Relaxed structures: TaWMoN3

Biaxial strain was applied to TaWMoN3 in the (0001) plane. Positive strain is tensile. The atoms and the rest of the lattice relaxed, so that the only stress is the imposed one.

TaWMoN3 (R3), relaxed in PBE (our DFT code):
{"group": "R3", "cell": {"a": 5.03, "c": 8.612}, "sites": [["Mo", "3a", 0, 0, 0.5], ["N", "9b", 0.004, 0.3371, 0.6665], ["Ta", "3a", 0, 0, 0.1676], ["W", "3a", 0, 0, 0.8327]]}

TaWMoN3 (R3), relaxed in optB88-vdW (VASP):
{"group": "R3", "cell": {"a": 5.034, "c": 8.629}, "sites": [["Mo", "3a", 0, 0, 0.5001], ["N", "9b", 0.0002, 0.3299, 0.9999], ["Ta", "3a", 0, 0, 0.1676], ["W", "3a", 0, 0, 0.8326]]}

TaWMoN3 (R3), -1.5% biaxial strain in the (0001) plane, relaxed in PBE (our DFT code):
{"group": "R3", "cell": {"a": 4.954, "c": 8.688}, "sites": [["Mo", "3a", 0, 0, 0.4996], ["N", "9b", 0.0035, 0.3358, 0.6666], ["Ta", "3a", 0, 0, 0.1675], ["W", "3a", 0, 0, 0.8332]]}

TaWMoN3 (R3), -1.5% biaxial strain in the (0001) plane, relaxed in optB88-vdW (VASP):
{"group": "R3", "cell": {"a": 4.958, "c": 8.707}, "sites": [["Mo", "3a", 0, 0, 0.4997], ["N", "9b", 0.0029, 0.3356, 0.6666], ["Ta", "3a", 0, 0, 0.1674], ["W", "3a", 0, 0, 0.8331]]}

TaWMoN3 (R3), -1.5% biaxial strain in the (0001) plane, relaxed in r2SCAN (our DFT code):
{"group": "R3", "cell": {"a": 4.932, "c": 8.653}, "sites": [["Mo", "3a", 0, 0, 0.4995], ["N", "9b", 0.0036, 0.3361, 0.6666], ["Ta", "3a", 0, 0, 0.1675], ["W", "3a", 0, 0, 0.8332]]}

TaWMoN3 (R3), -0.75% biaxial strain in the (0001) plane, relaxed in PBE (our DFT code):
{"group": "R3", "cell": {"a": 4.992, "c": 8.65}, "sites": [["Mo", "3a", 0, 0, 0.4998], ["N", "9b", 0.0038, 0.3364, 0.6666], ["Ta", "3a", 0, 0, 0.1676], ["W", "3a", 0, 0, 0.8329]]}

TaWMoN3 (R3), -0.75% biaxial strain in the (0001) plane, relaxed in optB88-vdW (VASP):
{"group": "R3", "cell": {"a": 4.996, "c": 8.669}, "sites": [["Mo", "3a", 0, 0, 0.4999], ["N", "9b", 0.0031, 0.3362, 0.6666], ["Ta", "3a", 0, 0, 0.1675], ["W", "3a", 0, 0, 0.8329]]}

TaWMoN3 (R3), -0.75% biaxial strain in the (0001) plane, relaxed in r2SCAN (our DFT code):
{"group": "R3", "cell": {"a": 4.97, "c": 8.614}, "sites": [["Mo", "3a", 0, 0, 0.4997], ["N", "9b", 0.0039, 0.3368, 0.6666], ["Ta", "3a", 0, 0, 0.1676], ["W", "3a", 0, 0, 0.833]]}

TaWMoN3 (R3), +0.75% biaxial strain in the (0001) plane, relaxed in PBE (our DFT code):
{"group": "R3", "cell": {"a": 5.068, "c": 8.574}, "sites": [["Mo", "3a", 0, 0, 0.5001], ["N", "9b", 0.0001, 0.329, 0.9999], ["Ta", "3a", 0, 0, 0.1677], ["W", "3a", 0, 0, 0.8326]]}

TaWMoN3 (R3), +0.75% biaxial strain in the (0001) plane, relaxed in optB88-vdW (VASP):
{"group": "R3", "cell": {"a": 5.071, "c": 8.59}, "sites": [["Mo", "3a", 0, 0, 0.5002], ["N", "9b", 0.0006, 0.3297, 0.9999], ["Ta", "3a", 0, 0, 0.1676], ["W", "3a", 0, 0, 0.8325]]}

TaWMoN3 (R3), +0.75% biaxial strain in the (0001) plane, relaxed in r2SCAN (our DFT code):
{"group": "R3", "cell": {"a": 5.045, "c": 8.534}, "sites": [["Mo", "3a", 0, 0, 0.5002], ["N", "9b", 0.0005, 0.3289, 0.9999], ["Ta", "3a", 0, 0, 0.1677], ["W", "3a", 0, 0, 0.8326]]}

TaWMoN3 (R3), +1.5% biaxial strain in the (0001) plane, relaxed in PBE (our DFT code):
{"group": "R3", "cell": {"a": 5.105, "c": 8.537}, "sites": [["Mo", "3a", 0, 0, 0.5003], ["N", "9b", 0.0005, 0.3288, 0.9998], ["Ta", "3a", 0, 0, 0.1677], ["W", "3a", 0, 0, 0.8325]]}

TaWMoN3 (R3), +1.5% biaxial strain in the (0001) plane, relaxed in optB88-vdW (VASP):
{"group": "R3", "cell": {"a": 5.109, "c": 8.552}, "sites": [["Mo", "3a", 0, 0, 0.5004], ["N", "9b", 0.001, 0.3295, 0.9999], ["Ta", "3a", 0, 0, 0.1676], ["W", "3a", 0, 0, 0.8324]]}

TaWMoN3 (R3), +1.5% biaxial strain in the (0001) plane, other dimensions held, relaxed in PBE (our DFT code):
{"group": "R3", "cell": {"a": 5.105, "c": 8.611}, "sites": [["Mo", "3a", 0, 0, 0.5002], ["N", "9b", 0.0003, 0.3288, 0.9998], ["Ta", "3a", 0, 0, 0.1677], ["W", "3a", 0, 0, 0.8326]]}

TaWMoN3 (R3), +1.5% biaxial strain in the (0001) plane, other dimensions held, relaxed in optB88-vdW (VASP):
{"group": "R3", "cell": {"a": 5.109, "c": 8.629}, "sites": [["Mo", "3a", 0, 0, 0.5003], ["N", "9b", 0.0009, 0.3295, 0.9999], ["Ta", "3a", 0, 0, 0.1676], ["W", "3a", 0, 0, 0.8325]]}

TaWMoN3 (R3), +1.5% biaxial strain in the (0001) plane, other dimensions held, relaxed in r2SCAN (our DFT code):
{"group": "R3", "cell": {"a": 5.082, "c": 8.578}, "sites": [["Mo", "3a", 0, 0, 0.5002], ["N", "9b", 0.0007, 0.3287, 0.9998], ["Ta", "3a", 0, 0, 0.1677], ["W", "3a", 0, 0, 0.8326]]}
